Relaxed structures: Cd2Zn2S3Se

One point defect at a time was put into Cd2Zn2S3Se: Se vacancy; Cd vacancy (site 2 of 2). The perfect cell has 32 atoms. Its lattice was held, and the atoms relaxed.

A neutral Se vacancy in Cd2Zn2S3Se (P3m1), 32-atom cell, relaxed in PBEsol (VASP):
31
Lattice="-3.9947 6.9191 0 -3.9947 -6.9191 0 0 0 13.1791" pbc="T T T"
Cd -2.021 3.444 0.071
Cd -2.017 -3.449 0.172
Cd -7.987 0 0.185
Cd -3.994 -0.025 0.172
S -2.064 3.419 2.601
S -2.088 -3.493 2.707
S -4.067 -0.065 2.707
S -0.17 -0.1 2.731
Zn -4.071 -4.72 3.257
Zn -6.121 -1.168 3.257
Zn -4.053 2.271 3.326
Zn -2.32 -1.341 3.934
Se -4.048 -4.537 5.72
Se -5.952 -1.239 5.72
Se -4.094 2.247 5.759
Zn -2.106 -3.056 6.273
Zn -3.698 -0.299 6.273
Zn -2.131 3.381 6.605
Zn -7.439 0.316 6.731
S -1.956 -3.354 8.663
S -3.881 -0.019 8.663
S -5.963 -3.445 8.901
S -7.88 0.061 8.923
Cd -5.808 1.258 9.749
Cd -3.923 -2.266 9.79
Cd -1.982 1.149 9.811
Cd -3.989 4.625 9.811
S -4.001 -2.311 12.305
S -2.003 1.116 12.326
S -5.974 1.162 12.31
S -4.028 4.624 12.326

A neutral Cd vacancy (site 2 of 2) in Cd2Zn2S3Se (P3m1), 32-atom cell, spin-polarized, relaxed in PBEsol (VASP):
{"group": "P3m1", "cell": {"a": 7.989, "c": 13.179}, "sites": [["Cd", "1c", "2/3", "1/3", 0.7475], ["Cd", "3d", 0.1677, 0.3353, 0.7545], ["Cd", "3d", 0.3228, 0.1614, 0.0032], ["S", "1b", "1/3", "2/3", 0.1944], ["S", "1b", "1/3", "2/3", 0.6737], ["S", "1c", "2/3", "1/3", 0.9374], ["S", "3d", 0.179, 0.358, 0.9417], ["S", "3d", 0.3307, 0.1653, 0.6754], ["S", "3d", 0.3338, 0.1669, 0.1977], ["Se", "1a", 0, 0, 0.4356], ["Se", "3d", 0.5001, 0.0002, 0.4352], ["Zn", "1a", 0, 0, 0.2466], ["Zn", "1b", "1/3", "2/3", 0.499], ["Zn", "3d", 0.0094, 0.5047, 0.2447], ["Zn", "3d", 0.3333, 0.1666, 0.5]]}
